Relaxed structures: Fe4SbAs

One point defect at a time was put into Fe4SbAs: Fe vacancy (next to 4 As, 4 Fe and 1 Sb); Sb-on-As antisite; As interstitial. The perfect cell has 24 atoms. Its lattice was held, and the atoms relaxed.

A neutral Fe vacancy (next to 4 As, 4 Fe and 1 Sb) in Fe4SbAs (P4mm), 24-atom cell, spin-polarized, relaxed in PBEsol (VASP):
{"group": "I4mm", "cell": {"a": 7.464, "c": 11.717}, "sites": [["As", "8c", 0.2483, 0.2483, 0.392], ["Fe", "2a", 0, 0, 0.886], ["Fe", "4b", 0, 0.5, 0.3851], ["Fe", "8c", 0.2476, 0.2476, 0.6087], ["Fe", "8d", 0, 0.247, 0.7549], ["Fe", "8d", 0, 0.2473, 0.2577], ["Sb", "2a", 0, 0, 0.1044], ["Sb", "2a", 0, 0, 0.5889], ["Sb", "4b", 0, 0.5, 0.1043]]}

A neutral Sb-on-As antisite in Fe4SbAs (P4mm), 24-atom cell, spin-polarized, relaxed in PBEsol (VASP):
{"group": "I4mm", "cell": {"a": 7.464, "c": 11.717}, "sites": [["As", "2a", 0, 0, 0.6405], ["As", "4b", 0, 0.5, 0.1424], ["Fe", "2a", 0, 0, 0.3765], ["Fe", "2a", 0, 0, 0.864], ["Fe", "4b", 0, 0.5, 0.3509], ["Fe", "8c", 0.2453, 0.2453, 0.6339], ["Fe", "8d", 0, 0.2545, 0.5053], ["Fe", "8d", 0, 0.2561, 0.004], ["Sb", "2a", 0, 0, 0.1544], ["Sb", "8c", 0.2495, 0.2495, 0.3513]]}

A neutral As interstitial in Fe4SbAs (P4mm), 24-atom cell, spin-polarized, relaxed in PBEsol (VASP):
25
Lattice="0 7.4636 0 -7.4636 0 0 3.7318 3.7318 5.8583" pbc="T T T"
Fe -3.732 5.612 0.055
Fe -5.592 7.382 0.095
Fe -1.871 7.382 0.095
Fe -5.615 3.658 0.174
Fe -1.848 3.658 0.174
Fe 0 5.458 0.192
Fe 0 1.799 0.257
Fe -5.44 1.748 1.601
Fe -2.024 1.748 1.601
As 0 7.286 1.568
As -3.732 3.704 1.73
As 0 3.677 1.733
Fe -5.557 5.557 1.665
Fe -1.907 5.557 1.665
As -3.732 7.383 1.672
Fe 0 9.072 2.957
Fe -3.732 3.709 4.098
Fe -3.732 7.354 4.075
Fe 0 3.717 4.236
Sb -2.001 5.494 4.195
Sb 2.001 5.494 4.195
Sb -2.102 9.314 4.191
Sb 2.102 9.314 4.191
As 0 7.468 4.604
Fe 0 5.53 5.813
